Relaxed structures: Ag

Films of Ag were cut with (0001) or (10-11) faces. Each has the bulk's composition, and bare surfaces. The in-plane lattice was held at the bulk's, and all atoms relaxed.

Ag (R-3m), relaxed in PW91 (SIESTA):
{"group": "R-3m", "cell": {"a": 2.927, "c": 21.749}, "sites": [["Ag", "3a", 0, 0, 0], ["Ag", "6c", 0, 0, 0.2223]]}

The (0001) surface of Ag (R-3m), 14.2 Å film, relaxed in PBEsol (VASP):
6
Lattice="2.8502 0 0 -1.4251 2.4684 0 0 0 24.8264" pbc="T T F"
Ag 0 0 6.537
Ag 0 1.646 8.879
Ag 1.425 0.823 11.228
Ag 0 1.646 13.599
Ag 1.425 0.823 15.948
Ag 0 0 18.289

The (0001) surface of Ag (R-3m), 14.2 Å film, relaxed in PW91 (SIESTA):
6
Lattice="2.9266 0 0 -1.4633 2.5345 0 0 0 24.8264" pbc="T T F"
Ag 0 0 6.402
Ag 0 1.69 8.8
Ag 1.463 0.845 11.204
Ag 0 1.69 13.622
Ag 1.463 0.845 16.026
Ag 0 0 18.424

The (10-11) surface of Ag (R-3m), 12.3 Å film, relaxed in PBEsol (VASP):
15
Lattice="2.8502 0 0 -1.4251 7.1454 0 0 0 23.898" pbc="T T F"
Ag 0 2.166 6.591
Ag 0 6.892 7.044
Ag 1.425 4.454 7.533
Ag 1.425 1.897 8.973
Ag 1.425 6.576 9.487
Ag 0 4.149 10.037
Ag 0 1.59 11.399
Ag 0 6.293 11.949
Ag 1.425 3.85 12.499
Ag 1.425 1.291 13.861
Ag 1.425 6.009 14.411
Ag 0 3.543 14.925
Ag 0 0.986 16.365
Ag 0 5.694 16.854
Ag 1.425 3.274 17.307

The (10-11) surface of Ag (R-3m), 12.3 Å film, relaxed in PW91 (SIESTA):
15
Lattice="2.9266 0 0 -1.4633 7.2991 0 0 0 23.898" pbc="T T F"
Ag 0 2.222 6.445
Ag 0 7.043 6.911
Ag 1.463 4.556 7.425
Ag 1.463 1.941 8.895
Ag 1.463 6.721 9.423
Ag 0 4.238 9.992
Ag 0 1.625 11.382
Ag 0 6.428 11.949
Ag 1.463 3.932 12.516
Ag 1.463 1.319 13.906
Ag 1.463 6.135 14.475
Ag 0 3.616 15.003
Ag 0 1.001 16.473
Ag 0 5.813 16.987
Ag 1.463 3.335 17.453
